Relaxed structures: InSe

One point defect at a time was put into strained InSe: Se vacancy; In vacancy. The perfect cell has 32 atoms. Its lattice was held, and the atoms relaxed.

InSe (P63/mmc), under +1.5% of biaxial strain in the (0001) plane, relaxed in PBE+D3(BJ) (Quantum ESPRESSO):
{"group": "P6_3/mmc", "cell": {"a": 4.088, "c": 16.562}, "sites": [["In", "4f", "1/3", "2/3", 0.1656], ["Se", "4f", "1/3", "2/3", 0.5899]]}

A neutral Se vacancy in InSe (P63/mmc), under +1.5% of biaxial strain in the (0001) plane, 32-atom cell, relaxed in PBE+D3(BJ) (Quantum ESPRESSO):
{"group": "P3m1", "cell": {"a": 8.175, "c": 16.562}, "sites": [["In", "1a", 0, 0, 0.1657], ["In", "1a", 0, 0, 0.3345], ["In", "1c", "2/3", "1/3", 0.6619], ["In", "1c", "2/3", "1/3", 0.8302], ["In", "3d", 0.0001, 0.5, 0.3374], ["In", "3d", 0.0006, 0.5003, 0.1682], ["In", "3d", 0.1495, 0.2989, 0.6603], ["In", "3d", 0.1632, 0.3263, 0.8323], ["Se", "1a", 0, 0, 0.914], ["Se", "1c", "2/3", "1/3", 0.0926], ["Se", "1c", "2/3", "1/3", 0.4125], ["Se", "3d", 0.0003, 0.5002, 0.906], ["Se", "3d", 0.004, 0.502, 0.5911], ["Se", "3d", 0.1653, 0.3306, 0.4129], ["Se", "3d", 0.1675, 0.3349, 0.0915]]}

A neutral In vacancy in InSe (P63/mmc), under +1.5% of biaxial strain in the (0001) plane, 32-atom cell, relaxed in PBE+D3(BJ) (Quantum ESPRESSO):
{"group": "P3m1", "cell": {"a": 8.175, "c": 16.562}, "sites": [["In", "1a", 0, 0, 0.2474], ["In", "1c", "2/3", "1/3", 0.6622], ["In", "1c", "2/3", "1/3", 0.8324], ["In", "3d", 0.1659, 0.3319, 0.6623], ["In", "3d", 0.1659, 0.3319, 0.8321], ["In", "3d", 0.5022, 0.0043, 0.3322], ["In", "3d", 0.5022, 0.0043, 0.1624], ["Se", "1a", 0, 0, 0.5849], ["Se", "1a", 0, 0, 0.9096], ["Se", "1c", "2/3", "1/3", 0.0837], ["Se", "1c", "2/3", "1/3", 0.4109], ["Se", "3d", 0.0009, 0.5004, 0.5862], ["Se", "3d", 0.0009, 0.5005, 0.9083], ["Se", "3d", 0.1452, 0.2904, 0.1177], ["Se", "3d", 0.1453, 0.2905, 0.377]]}
